Relaxed structures: Mg3ZnSe4

Films of Mg3ZnSe4 with (11-20) faces were cut to different thicknesses. Each has the bulk's composition, and bare surfaces. Indices refer to the conventional cell of the ordered crystal (R-3m). On the cubic axes of the simpler crystal in which Mg and Zn aren't told apart, (11-20) is of the type {110}. The in-plane lattice was held at the bulk's, and all atoms relaxed.

The (11-20) surface of Mg3ZnSe4 (R-3m), 3.8 Å film, relaxed in PBEsol (VASP):
16
Lattice="12.6787 -0.0003 0 -1.1528 6.5211 0 0 0 14.9117" pbc="T T F"
Se 1.824 1.236 5.849
Se 9.701 5.284 5.849
Se 7.59 1.841 6.169
Se 3.936 4.68 6.169
Zn 0 0 6.251
Mg 9.422 0.348 7.277
Mg 2.104 6.173 7.277
Mg 5.763 3.26 7.387
Mg 6.339 0 7.525
Mg 2.68 2.913 7.635
Mg 8.846 3.608 7.635
Se 4.512 1.419 8.742
Zn -0.576 3.261 8.661
Se 7.014 5.102 8.742
Se 10.278 2.024 9.063
Se 1.248 4.497 9.063

The (11-20) surface of Mg3ZnSe4 (R-3m), 5.7 Å film, relaxed in PBEsol (VASP):
24
Lattice="12.6787 -0.0003 0 -1.1528 6.5211 0 0 0 16.8234" pbc="T T F"
Se 7.478 2.395 6.439
Se 4.048 4.126 6.439
Se 11.088 0.958 6.504
Se 0.437 5.562 6.504
Mg 2.883 1.76 6.635
Mg 8.643 4.761 6.635
Mg 6.339 0 6.686
Zn -0.576 3.261 6.726
Zn 0 0 8.412
Se 4.536 0.796 8.412
Mg 9.294 1.671 8.412
Se 1.157 2.358 8.412
Mg 5.763 3.26 8.412
Se 10.369 4.163 8.412
Mg 2.232 4.85 8.412
Se 6.989 5.725 8.412
Mg 6.339 0 10.137
Zn -0.576 3.261 10.097
Mg 2.883 1.76 10.189
Mg 8.643 4.761 10.189
Se 11.088 0.958 10.32
Se 0.437 5.562 10.32
Se 7.478 2.395 10.384
Se 4.048 4.126 10.384

The (11-20) surface of Mg3ZnSe4 (R-3m), 7.6 Å film, relaxed in PBEsol (VASP):
32
Lattice="12.6787 -0.0003 0 -1.1528 6.5211 0 0 0 18.735" pbc="T T F"
Se 10.954 1.166 6.151
Se 0.572 5.355 6.151
Se 7.474 2.388 6.378
Se 4.052 4.133 6.378
Mg 2.966 1.813 6.801
Mg 8.56 4.708 6.801
Mg 6.339 0 6.865
Zn -0.576 3.261 6.979
Zn 0 0 7.316
Mg 9.367 1.711 8.137
Mg 2.159 4.81 8.137
Mg 5.763 3.26 8.16
Se 1.103 2.13 8.42
Se 10.423 4.39 8.42
Se 4.552 0.771 8.492
Se 6.974 5.75 8.492
Se 7.55 2.49 10.243
Se 3.975 4.031 10.243
Se 10.999 1.13 10.315
Se 0.527 5.391 10.315
Mg 6.339 0 10.575
Mg 2.736 1.549 10.598
Mg 8.79 4.972 10.598
Zn -0.576 3.261 11.419
Zn 0 0 11.756
Mg 9.137 1.447 11.934
Mg 5.763 3.26 11.87
Mg 2.389 5.073 11.934
Se 4.629 0.873 12.357
Se 6.897 5.648 12.357
Se 1.149 2.094 12.584
Se 10.377 4.426 12.584

The (11-20) surface of Mg3ZnSe4 (R-3m), 9.6 Å film, relaxed in PBEsol (VASP):
40
Lattice="12.6787 -0.0003 0 -1.1528 6.5211 0 0 0 20.6467" pbc="T T F"
Se 10.9 1.208 6.121
Se 0.626 5.312 6.121
Se 7.421 2.362 6.422
Se 4.105 4.159 6.422
Mg 6.339 0 6.809
Mg 3.009 1.914 6.76
Zn -0.576 3.261 6.755
Mg 8.517 4.607 6.76
Zn 0 0 7.168
Mg 9.335 1.733 8.255
Se 1.052 2.073 8.319
Se 10.474 4.448 8.319
Mg 2.191 4.788 8.255
Se 4.526 0.752 8.44
Mg 5.763 3.26 8.369
Se 7 5.769 8.44
Mg 6.339 0 10.323
Se 10.863 1.188 10.323
Mg 2.703 1.521 10.323
Se 7.49 2.501 10.323
Zn -0.576 3.261 10.323
Se 4.036 4.02 10.323
Mg 8.823 5 10.323
Se 0.662 5.333 10.323
Se 4.526 0.752 12.207
Se 7 5.769 12.207
Se 1.052 2.073 12.327
Mg 5.763 3.26 12.278
Se 10.474 4.448 12.327
Mg 9.335 1.733 12.392
Mg 2.191 4.788 12.392
Zn 0 0 13.479
Mg 6.339 0 13.838
Mg 3.009 1.914 13.887
Zn -0.576 3.261 13.892
Mg 8.517 4.607 13.887
Se 7.421 2.362 14.225
Se 4.105 4.159 14.225
Se 10.9 1.208 14.525
Se 0.626 5.312 14.525
